Triclinic CuAgCdSnSTe3 from first principles

This crystal was modelled from Ag2CdSnSTe3 (Cm) by replacing 50% of the Ag by Cu in an ordered pattern.

How was it computed?
r2SCAN: meta-GGA DFT, gave the structure
HSE06: hybrid DFT, relaxed for itself
PBEsol: plane-wave DFT, relaxed for itself

Computing times, on virtual CPUs of a shared AMD EPYC server
Method | k-points | One run
r2SCAN | 7×7×6 | 5.2 min on 2 CPUs
PBEsol | 7×7×6 | 2.6 min on 2 CPUs
r2SCAN+SOC | 7×7×6 | 3.1 min on 8 CPUs
HSE12s | 3×3×2 | 2.2 min on 1 CPU
HSE06 | 3×3×2 | 2.3 min on 1 CPU
One run is the wall time to compute the 8-atom cell from scratch, at fixed geometry with those k-points, plus any analysis of its bands, orbitals and charges, which differs between methods. Semilocal runs correct the energies, forces and stresses of HSE12s and HSE06 for a coarse k-mesh, and a single run's time leaves them out.

Spin-orbit coupling is left out of the properties listed below, though the crystal holds Te. The formation energy's elemental references include the S8 molecule. The HSE06 k-mesh is coarse, which can put its gap about 0.05 eV off.

Where are the atoms?
data_CuAgCdSnSTe3
_symmetry_space_group_name_H-M 'P1'
_symmetry_Int_Tables_number 1
_cell_length_a 6.202
_cell_length_b 6.242
_cell_length_c 7.456
_cell_angle_alpha 114.51
_cell_angle_beta 113.4
_cell_angle_gamma 90.63
loop_
_atom_site_label
_atom_site_fract_x
_atom_site_fract_y
_atom_site_fract_z
S1 0.8755 0.9087 0.7774
Cu1 0.7757 0.2249 0.9992
Ag1 0.226 0.7776 0.001
Cd1 0.5272 0.5302 0.5403
Sn1 0.9964 0.998 0.5306
Te1 0.4038 0.3737 0.805
Te2 0.6422 0.1345 0.2525
Te3 0.1107 0.6099 0.251

What does the calculation predict?
Property | r2SCAN | HSE06 | PBEsol
Band gap (eV) | 0.14 | 0.68 | 0.00
Formation energy (eV/atom) | −0.315 | −0.360 | −0.209
Volume per atom (Å³) | 29.45 | 29.66 | 28.56
Harmonic-mean electron mass (m_e) | n/a | 0.092 | n/a

The r2SCAN gap is so narrow that the bands may be crossed or inverted.

What is known of its stability?
At 0 K, r2SCAN finds no imaginary vibration at the zone centre.